TiTaPt2Al4 (Pmm2)

TiTaPt2Al4 was derived from TiMoPt2Al4 (Pmm2; itself made from TiMoAl6 by substitution) by replacing Mo by Ta.

The geometry is from r2SCAN (our DFT code, 500 eV cutoff) under symmetry constraints. Values from the hybrid HSE06 (our DFT code) and the machine-learned potential PET-OMat-S follow a separate relaxation.

Computing times, on virtual CPUs of a shared AMD EPYC server
Method | k-points | One run
r2SCAN (our DFT code) | 10×9×5 | 96 s on 1 CPU
r2SCAN (VASP) | 10×9×5 | not given
rSCAN (GPAW) | 10×9×5 | not given
TASK (VASP) | 10×9×5 | not given
HSE06 (our DFT code) | 8×7×4 | 3.4 min on 4 CPUs
PET-OMat-S | n/a | under 1 s on 1 CPU
PBEsol+DMFT (w2dynamics) | 10×10×4 | not given
One run is the wall time to compute the 8-atom cell from scratch, at fixed geometry with those k-points, plus any analysis of its bands, orbitals and charges, which differs between methods. DMFT's k-points and times are for primitive cells, which can have fewer atoms, and one run covers its bands and all the iterations of its loop.

A machine-learned potential finds that this structure, once disturbed, distorts and gains at least 7 meV per atom. HSE06 tends to make a metal's bands too wide and its moments too large, so a GGA is often nearer to measurement. The density of states is a broadened average over interpolated bands, and can be 20% or more from the value at the Fermi level itself. The k-mesh alone can make changes of about 3% in the density of states, so its trend here is hardly resolved.

{"space_group": "Pmm2 (No. 25)", "abc_angstrom": [3.855, 3.917, 8.297], "angles": [90, 90, 90], "sites": [["Al", "1a", 0, 0, 0.4888], ["Al", "1c", 0.5, 0, 0.7538], ["Al", "1b", 0, 0.5, 0.2478], ["Al", "1b", 0, 0.5, 0.7548], ["Ti", "1d", 0.5, 0.5, 0.4906], ["Ta", "1a", 0, 0, 0.0077], ["Pt", "1d", 0.5, 0.5, 0.0012], ["Pt", "1c", 0.5, 0, 0.2551]]}

At 0 K, HSE06 finds a vibration that is very soft or unstable.

Formation energy (eV/atom): r2SCAN gives −0.516, HSE06 gives −0.549, PET-OMat-S gives −0.491
Volume per atom (Å³): r2SCAN gives 15.66, HSE06 gives 15.66, PET-OMat-S gives 15.97
Density of states at E_F (states/eV per atom): r2SCAN gives 0.65, HSE06 gives 0.50
Highest phonon at Γ (cm⁻¹): HSE06 gives 349, PET-OMat-S gives 335

It has no band gap in r2SCAN. It has none in HSE06 either. Dynamical mean-field theory (PBEsol+DMFT in w2dynamics; U = 3.7 eV and J = 0.57 eV on Ti d) describes the paramagnet at 600 K. Such results depend on U and J. The paramagnet is a Fermi liquid. It has a mass enhancement of 1.1 and no large unscreened d moment.